Relaxed structures: Sr2TiO4

Hydrostatic pressure was applied to Sr2TiO4. The atoms and the lattice relaxed at each pressure.

Sr2TiO4 (I4/mmm), at 2 GPa, relaxed in r2SCAN (VASP):
{"group": "I4/mmm", "cell": {"a": 3.876, "c": 12.554}, "sites": [["O", "4c", 0, 0.5, 0], ["O", "4e", 0, 0, 0.1583], ["Sr", "4e", 0, 0, 0.3544], ["Ti", "2a", 0, 0, 0]]}

Sr2TiO4 (I4/mmm), at 2 GPa, relaxed in WC (SIESTA):
{"group": "I4/mmm", "cell": {"a": 3.861, "c": 12.489}, "sites": [["O", "4c", 0, 0.5, 0], ["O", "4e", 0, 0, 0.1588], ["Sr", "4e", 0, 0, 0.3544], ["Ti", "2a", 0, 0, 0]]}

Sr2TiO4 (I4/mmm), at 4 GPa, relaxed in r2SCAN (VASP):
{"group": "I4/mmm", "cell": {"a": 3.859, "c": 12.5}, "sites": [["O", "4c", 0, 0.5, 0], ["O", "4e", 0, 0, 0.1587], ["Sr", "4e", 0, 0, 0.3543], ["Ti", "2a", 0, 0, 0]]}

Sr2TiO4 (I4/mmm), at 4 GPa, relaxed in WC (SIESTA):
{"group": "I4/mmm", "cell": {"a": 3.844, "c": 12.434}, "sites": [["O", "4c", 0, 0.5, 0], ["O", "4e", 0, 0, 0.1592], ["Sr", "4e", 0, 0, 0.3542], ["Ti", "2a", 0, 0, 0]]}

Sr2TiO4 (I4/mmm), at 6 GPa, relaxed in r2SCAN (VASP):
{"group": "I4/mmm", "cell": {"a": 3.843, "c": 12.45}, "sites": [["O", "4c", 0, 0.5, 0], ["O", "4e", 0, 0, 0.1591], ["Sr", "4e", 0, 0, 0.3541], ["Ti", "2a", 0, 0, 0]]}

Sr2TiO4 (I4/mmm), at 6 GPa, relaxed in PBEsol (VASP):
{"group": "I4/mmm", "cell": {"a": 3.825, "c": 12.359}, "sites": [["O", "4c", 0, 0.5, 0], ["O", "4e", 0, 0, 0.1596], ["Sr", "4e", 0, 0, 0.3543], ["Ti", "2a", 0, 0, 0]]}

Sr2TiO4 (I4/mmm), at 6 GPa, relaxed in WC (SIESTA):
{"group": "I4/mmm", "cell": {"a": 3.828, "c": 12.383}, "sites": [["O", "4c", 0, 0.5, 0], ["O", "4e", 0, 0, 0.1595], ["Sr", "4e", 0, 0, 0.3541], ["Ti", "2a", 0, 0, 0]]}

Sr2TiO4 (I4/mmm), at 8 GPa, relaxed in r2SCAN (VASP):
{"group": "I4/mmm", "cell": {"a": 3.828, "c": 12.403}, "sites": [["O", "4c", 0, 0.5, 0], ["O", "4e", 0, 0, 0.1594], ["Sr", "4e", 0, 0, 0.354], ["Ti", "2a", 0, 0, 0]]}

Sr2TiO4 (I4/mmm), at 8 GPa, relaxed in WC (SIESTA):
{"group": "I4/mmm", "cell": {"a": 3.813, "c": 12.335}, "sites": [["O", "4c", 0, 0.5, 0], ["O", "4e", 0, 0, 0.1599], ["Sr", "4e", 0, 0, 0.354], ["Ti", "2a", 0, 0, 0]]}
